Relaxed structures: MnVP2

In MnVP2, every V atom was replaced by Nb or Mo. Each began in the structure of MnVP2, and the atoms and the lattice relaxed within its symmetry.

MnNbP2 (P-3m1), held on the lattice of MnVP2, spin-polarized, relaxed in PBEsol (VASP):
{"group": "P-3m1", "cell": {"a": 3.116, "c": 5.903}, "sites": [["Mn", "1a", 0, 0, 0], ["Nb", "1b", 0, 0, 0.5], ["P", "2d", "1/3", "2/3", 0.2201]]}
